Relaxed structures: LaRhAgGa2

In LaRhAgGa2, one Ag atom in 6 was replaced by Li, Cu or Au. All runs used one cell of 30 atoms, in which the atoms and the lattice relaxed.

LaRhAgGa2 (Cmme), relaxed in r2SCAN:
{"group": "Cmme", "cell": {"a": 6.18, "b": 6.186, "c": 10.463}, "sites": [["Ag", "4g", 0, 0.25, 0.6395], ["Ga", "4b", 0.25, 0, 0.5], ["Ga", "4g", 0, 0.25, 0.8884], ["La", "4g", 0, 0.25, 0.2352], ["Rh", "4a", 0.25, 0, 0]]}

LaRhAgGa2 (Cmme), relaxed in PBEsol:
{"group": "Cmme", "cell": {"a": 6.128, "b": 6.131, "c": 10.363}, "sites": [["Ag", "4g", 0, 0.25, 0.6391], ["Ga", "4b", 0.25, 0, 0.5], ["Ga", "4g", 0, 0.25, 0.8857], ["La", "4g", 0, 0.25, 0.2342], ["Rh", "4a", 0.25, 0, 0]]}

Li substituting for Ag in LaRhAgGa2 (Cmme), 1 in 6, relaxed in r2SCAN:
{"group": "Cmm2", "cell": {"a": 6.183, "b": 18.5, "c": 10.424}, "sites": [["Ag", "2b", 0, 0.5, 0.3676], ["Ag", "4e", 0, 0.1659, 0.3596], ["Ag", "4e", 0, 0.3383, 0.6285], ["Ga", "2a", 0, 0, 0.894], ["Ga", "2b", 0, 0.5, 0.1142], ["Ga", "4c", 0.25, 0.25, 0.4972], ["Ga", "4e", 0, 0.1677, 0.1107], ["Ga", "4e", 0, 0.3332, 0.8827], ["Ga", "8f", 0.2241, 0.0768, 0.5069], ["La", "2a", 0, 0, 0.2316], ["La", "2b", 0, 0.5, 0.7659], ["La", "4e", 0, 0.1685, 0.7623], ["La", "4e", 0, 0.3347, 0.2352], ["Li", "2a", 0, 0, 0.6536], ["Rh", "4c", 0.25, 0.25, 0.9962], ["Rh", "8f", 0.2471, 0.4156, 0.0001]]}

Li substituting for Ag in LaRhAgGa2 (Cmme), 1 in 6, relaxed in PBEsol:
{"group": "Cmm2", "cell": {"a": 6.123, "b": 18.342, "c": 10.323}, "sites": [["Ag", "2b", 0, 0.5, 0.3662], ["Ag", "4e", 0, 0.1653, 0.3613], ["Ag", "4e", 0, 0.3381, 0.6286], ["Ga", "2a", 0, 0, 0.8911], ["Ga", "2b", 0, 0.5, 0.1158], ["Ga", "4c", 0.25, 0.25, 0.4977], ["Ga", "4e", 0, 0.1678, 0.114], ["Ga", "4e", 0, 0.3329, 0.8795], ["Ga", "8f", 0.2274, 0.0767, 0.507], ["La", "2a", 0, 0, 0.2298], ["La", "2b", 0, 0.5, 0.7677], ["La", "4e", 0, 0.1681, 0.7629], ["La", "4e", 0, 0.3345, 0.2343], ["Li", "2a", 0, 0, 0.6528], ["Rh", "4c", 0.25, 0.25, 0.9964], ["Rh", "8f", 0.2472, 0.4153, 0.9999]]}

Cu substituting for Ag in LaRhAgGa2 (Cmme), 1 in 6, relaxed in r2SCAN:
{"group": "Cmm2", "cell": {"a": 6.195, "b": 18.517, "c": 10.32}, "sites": [["Ag", "2b", 0, 0.5, 0.3684], ["Ag", "4e", 0, 0.1651, 0.3622], ["Ag", "4e", 0, 0.3372, 0.6285], ["Cu", "2a", 0, 0, 0.6505], ["Ga", "2a", 0, 0, 0.8848], ["Ga", "2b", 0, 0.5, 0.1138], ["Ga", "4c", 0.25, 0.25, 0.4983], ["Ga", "4e", 0, 0.1676, 0.1111], ["Ga", "4e", 0, 0.3333, 0.884], ["Ga", "8f", 0.2259, 0.0763, 0.5088], ["La", "2a", 0, 0, 0.2293], ["La", "2b", 0, 0.5, 0.762], ["La", "4e", 0, 0.1662, 0.7596], ["La", "4e", 0, 0.3345, 0.2382], ["Rh", "4c", 0.25, 0.25, 0.9971], ["Rh", "8f", 0.2489, 0.4163, 0.9995]]}

Cu substituting for Ag in LaRhAgGa2 (Cmme), 1 in 6, relaxed in PBEsol:
{"group": "Cmm2", "cell": {"a": 6.136, "b": 18.361, "c": 10.222}, "sites": [["Ag", "2b", 0, 0.5, 0.368], ["Ag", "4e", 0, 0.1647, 0.3631], ["Ag", "4e", 0, 0.3367, 0.629], ["Cu", "2a", 0, 0, 0.6491], ["Ga", "2a", 0, 0, 0.8828], ["Ga", "2b", 0, 0.5, 0.1162], ["Ga", "4c", 0.25, 0.25, 0.4981], ["Ga", "4e", 0, 0.1675, 0.114], ["Ga", "4e", 0, 0.3332, 0.881], ["Ga", "8f", 0.2292, 0.0768, 0.5088], ["La", "2a", 0, 0, 0.2285], ["La", "2b", 0, 0.5, 0.7626], ["La", "4e", 0, 0.166, 0.7607], ["La", "4e", 0, 0.3344, 0.237], ["Rh", "4c", 0.25, 0.25, 0.9971], ["Rh", "8f", 0.2487, 0.4162, 0.9994]]}

Au substituting for Ag in LaRhAgGa2 (Cmme), 1 in 6, relaxed in r2SCAN:
{"group": "Cmm2", "cell": {"a": 6.193, "b": 18.55, "c": 10.423}, "sites": [["Ag", "2b", 0, 0.5, 0.3608], ["Ag", "4e", 0, 0.1664, 0.3611], ["Ag", "4e", 0, 0.3332, 0.6385], ["Au", "2a", 0, 0, 0.6417], ["Ga", "2a", 0, 0, 0.8887], ["Ga", "2b", 0, 0.5, 0.1115], ["Ga", "4c", 0.25, 0.25, 0.4999], ["Ga", "4e", 0, 0.1669, 0.1116], ["Ga", "4e", 0, 0.3332, 0.888], ["Ga", "8f", 0.2488, 0.0827, 0.5003], ["La", "2a", 0, 0, 0.2344], ["La", "2b", 0, 0.5, 0.7627], ["La", "4e", 0, 0.1658, 0.7634], ["La", "4e", 0, 0.3335, 0.237], ["Rh", "4c", 0.25, 0.25, 0.9998], ["Rh", "8f", 0.2496, 0.4165, 0.0001]]}

Au substituting for Ag in LaRhAgGa2 (Cmme), 1 in 6, relaxed in PBEsol:
{"group": "Cmm2", "cell": {"a": 6.138, "b": 18.395, "c": 10.333}, "sites": [["Ag", "2b", 0, 0.5, 0.361], ["Ag", "4e", 0, 0.1665, 0.3615], ["Ag", "4e", 0, 0.3329, 0.6386], ["Au", "2a", 0, 0, 0.6401], ["Ga", "2a", 0, 0, 0.8862], ["Ga", "2b", 0, 0.5, 0.1141], ["Ga", "4c", 0.25, 0.25, 0.4999], ["Ga", "4e", 0, 0.1668, 0.1143], ["Ga", "4e", 0, 0.3331, 0.8856], ["Ga", "8f", 0.2498, 0.4169, 0.5001], ["La", "2a", 0, 0, 0.2341], ["La", "2b", 0, 0.5, 0.7637], ["La", "4e", 0, 0.1657, 0.7645], ["La", "4e", 0, 0.3335, 0.2357], ["Rh", "4c", 0.25, 0.25, 0.0001], ["Rh", "8f", 0.2496, 0.4165, 0.0001]]}
